Relaxed structures: Sc2TiVO6

In Sc2TiVO6, every Ti atom was replaced by Mn, Fe, Co or Ni. Each began in the structure of Sc2TiVO6, and the atoms and the lattice relaxed within its symmetry.

Sc2TiVO6 (R3), spin-polarized, not the ground state, relaxed in PBEsol:
{"group": "R3", "cell": {"a": 5.17, "c": 13.897}, "sites": [["O", "9b", 0.0144, 0.3781, 0.0622], ["O", "9b", 0.0191, 0.7125, 0.8939], ["Sc", "3a", 0, 0, 0.0018], ["Sc", "3a", 0, 0, 0.5058], ["Ti", "3a", 0, 0, 0.7955], ["V", "3a", 0, 0, 0.2997]]}

Sc2TiVO6 (R3), spin-polarized, not the ground state, relaxed in r2SCAN+rVV10:
{"group": "R3", "cell": {"a": 5.198, "c": 13.95}, "sites": [["O", "9b", 0.0398, 0.3436, 0.27], ["O", "9b", 0.0454, 0.6787, 0.7732], ["Sc", "3a", 0, 0, 0.4945], ["Sc", "3a", 0, 0, 0.9983], ["Ti", "3a", 0, 0, 0.205], ["V", "3a", 0, 0, 0.7014]]}

Sc2MnVO6 (R3), spin-polarized, relaxed in PBEsol:
{"group": "R3", "cell": {"a": 5.173, "c": 13.82}, "sites": [["Mn", "3a", 0, 0, 0.7922], ["O", "9b", 0.0123, 0.6394, 0.5643], ["O", "9b", 0.014, 0.3007, 0.394], ["Sc", "3a", 0, 0, 0.0038], ["Sc", "3a", 0, 0, 0.5043], ["V", "3a", 0, 0, 0.2959]]}

Sc2MnVO6 (R3), spin-polarized, relaxed in r2SCAN+rVV10:
{"group": "R3", "cell": {"a": 5.201, "c": 13.847}, "sites": [["Mn", "3a", 0, 0, 0.2085], ["O", "9b", 0.0375, 0.6941, 0.7686], ["O", "9b", 0.0452, 0.3689, 0.273], ["Sc", "3a", 0, 0, 0.4959], ["Sc", "3a", 0, 0, 0.9962], ["V", "3a", 0, 0, 0.7036]]}

Sc2FeVO6 (R3), spin-polarized, relaxed in PBEsol (doubtful):
{"group": "R3", "cell": {"a": 5.143, "c": 13.818}, "sites": [["Fe", "3a", 0, 0, 0.2083], ["O", "9b", 0.0388, 0.6989, 0.7688], ["O", "9b", 0.0483, 0.3636, 0.2731], ["Sc", "3a", 0, 0, 0.4956], ["Sc", "3a", 0, 0, 0.9981], ["V", "3a", 0, 0, 0.7014]]}

Sc2FeVO6 (R3), spin-polarized, relaxed in r2SCAN+rVV10:
{"group": "R3", "cell": {"a": 5.199, "c": 13.734}, "sites": [["Fe", "3a", 0, 0, 0.2086], ["O", "9b", 0.0383, 0.6948, 0.7695], ["O", "9b", 0.0446, 0.3636, 0.2724], ["Sc", "3a", 0, 0, 0.4944], ["Sc", "3a", 0, 0, 0.9974], ["V", "3a", 0, 0, 0.7026]]}

Sc2CoVO6 (R3), spin-polarized, relaxed in PBEsol (doubtful):
{"group": "R3", "cell": {"a": 5.114, "c": 13.773}, "sites": [["Co", "3a", 0, 0, 0.7969], ["O", "9b", 0.0011, 0.6275, 0.5646], ["O", "9b", 0.0178, 0.3016, 0.3928], ["Sc", "3a", 0, 0, 0.0044], ["Sc", "3a", 0, 0, 0.5013], ["V", "3a", 0, 0, 0.2964]]}

Sc2CoVO6 (R3), spin-polarized, relaxed in r2SCAN+rVV10:
{"group": "R3", "cell": {"a": 5.161, "c": 13.849}, "sites": [["Co", "3a", 0, 0, 0.7901], ["O", "9b", 0.0051, 0.6342, 0.5651], ["O", "9b", 0.0118, 0.2973, 0.3938], ["Sc", "3a", 0, 0, 0.0041], ["Sc", "3a", 0, 0, 0.5039], ["V", "3a", 0, 0, 0.2961]]}

Sc2NiVO6 (R3), spin-polarized, relaxed in PBEsol (doubtful):
{"group": "R3", "cell": {"a": 5.12, "c": 13.771}, "sites": [["Ni", "3a", 0, 0, 0.795], ["O", "9b", 0.0009, 0.629, 0.5649], ["O", "9b", 0.0152, 0.2991, 0.393], ["Sc", "3a", 0, 0, 0.0043], ["Sc", "3a", 0, 0, 0.5019], ["V", "3a", 0, 0, 0.2962]]}

Sc2NiVO6 (R3), spin-polarized, relaxed in r2SCAN+rVV10:
{"group": "R3", "cell": {"a": 5.143, "c": 13.772}, "sites": [["Ni", "3a", 0, 0, 0.796], ["O", "9b", 0.0059, 0.6323, 0.5637], ["O", "9b", 0.017, 0.3008, 0.393], ["Sc", "3a", 0, 0, 0.0052], ["Sc", "3a", 0, 0, 0.5037], ["V", "3a", 0, 0, 0.296]]}
